Relaxed structures: HfTi2N3

One point defect at a time was put into HfTi2N3: Ti vacancy; Hf-on-Ti antisite; Hf vacancy. The perfect cell has 24 atoms. Its lattice was held, and the atoms relaxed.

A neutral Hf-on-Ti antisite in HfTi2N3 (P-3m1), 24-atom cell, relaxed in PBEsol (VASP):
{"group": "P3m1", "cell": {"a": 6.117, "c": 7.423}, "sites": [["Hf", "1a", 0, 0, 0.8429], ["Hf", "1b", "1/3", "2/3", 0.4995], ["Hf", "3d", 0.3351, 0.1675, 0.4968], ["N", "1a", 0, 0, 0.3224], ["N", "1b", "1/3", "2/3", 0.9996], ["N", "1c", "2/3", "1/3", 0.6763], ["N", "3d", 0.1683, 0.3366, 0.6731], ["N", "3d", 0.3389, 0.1695, 0.0039], ["N", "3d", 0.5, 0, 0.3233], ["Ti", "1c", "2/3", "1/3", 0.1574], ["Ti", "3d", 0.0011, 0.5005, 0.8424], ["Ti", "3d", 0.1701, 0.3402, 0.1612]]}

A neutral Hf vacancy in HfTi2N3 (P-3m1), 24-atom cell, relaxed in PBEsol (VASP):
{"group": "P-3m1", "cell": {"a": 6.117, "c": 7.423}, "sites": [["Hf", "3f", 0, 0.5, 0.5], ["N", "1a", 0, 0, 0], ["N", "2d", "1/3", "2/3", 0.6751], ["N", "3e", 0, 0.5, 0], ["N", "6i", 0.1717, 0.3434, 0.3193], ["Ti", "2d", "1/3", "2/3", 0.1476], ["Ti", "6i", 0.16, 0.3201, 0.834]]}
